Relaxed structures: PdTaF6

Hydrostatic pressure was applied to PdTaF6. The atoms and the lattice relaxed at each pressure.

PdTaF6 (Fm-3m), unstable to distortion according to a learned potential, relaxed in PBEsol (our DFT code):
{"group": "Fm-3m", "cell": {"a": 8.541}, "sites": [["F", "24e", 0, 0, 0.2764], ["Pd", "4a", 0, 0, 0], ["Ta", "4b", 0, 0, 0.5]]}

PdTaF6 (Fm-3m), unstable to distortion according to a learned potential, relaxed in SOGGA (VASP):
{"group": "Fm-3m", "cell": {"a": 8.51}, "sites": [["F", "24e", 0, 0, 0.2752], ["Pd", "4a", 0, 0, 0], ["Ta", "4b", 0, 0, 0.5]]}

PdTaF6 (Fm-3m), at 2 GPa, relaxed in r2SCAN (our DFT code):
{"group": "Fm-3m", "cell": {"a": 8.45}, "sites": [["F", "24e", 0, 0, 0.2749], ["Pd", "4a", 0, 0, 0], ["Ta", "4b", 0, 0, 0.5]]}

PdTaF6 (Fm-3m), at 2 GPa, relaxed in PBEsol (our DFT code):
{"group": "Fm-3m", "cell": {"a": 8.411}, "sites": [["F", "24e", 0, 0, 0.2736], ["Pd", "4a", 0, 0, 0], ["Ta", "4b", 0, 0, 0.5]]}

PdTaF6 (Fm-3m), at 2 GPa, relaxed in SOGGA (VASP):
{"group": "Fm-3m", "cell": {"a": 8.388}, "sites": [["F", "24e", 0, 0, 0.2726], ["Pd", "4a", 0, 0, 0], ["Ta", "4b", 0, 0, 0.5]]}

PdTaF6 (Fm-3m), at 4 GPa, relaxed in r2SCAN (our DFT code):
{"group": "Fm-3m", "cell": {"a": 8.352}, "sites": [["F", "24e", 0, 0, 0.2729], ["Pd", "4a", 0, 0, 0], ["Ta", "4b", 0, 0, 0.5]]}

PdTaF6 (Fm-3m), at 4 GPa, relaxed in PBEsol (our DFT code):
{"group": "Fm-3m", "cell": {"a": 8.316}, "sites": [["F", "24e", 0, 0, 0.2716], ["Pd", "4a", 0, 0, 0], ["Ta", "4b", 0, 0, 0.5]]}

PdTaF6 (Fm-3m), at 4 GPa, relaxed in SOGGA (VASP):
{"group": "Fm-3m", "cell": {"a": 8.298}, "sites": [["F", "24e", 0, 0, 0.2707], ["Pd", "4a", 0, 0, 0], ["Ta", "4b", 0, 0, 0.5]]}

PdTaF6 (Fm-3m), at 6 GPa, relaxed in r2SCAN (our DFT code):
{"group": "Fm-3m", "cell": {"a": 8.273}, "sites": [["F", "24e", 0, 0, 0.2713], ["Pd", "4a", 0, 0, 0], ["Ta", "4b", 0, 0, 0.5]]}

PdTaF6 (Fm-3m), at 6 GPa, relaxed in PBEsol (our DFT code):
{"group": "Fm-3m", "cell": {"a": 8.24}, "sites": [["F", "24e", 0, 0, 0.2702], ["Pd", "4a", 0, 0, 0], ["Ta", "4b", 0, 0, 0.5]]}

PdTaF6 (Fm-3m), at 6 GPa, relaxed in SOGGA (VASP):
{"group": "Fm-3m", "cell": {"a": 8.224}, "sites": [["F", "24e", 0, 0, 0.2693], ["Pd", "4a", 0, 0, 0], ["Ta", "4b", 0, 0, 0.5]]}
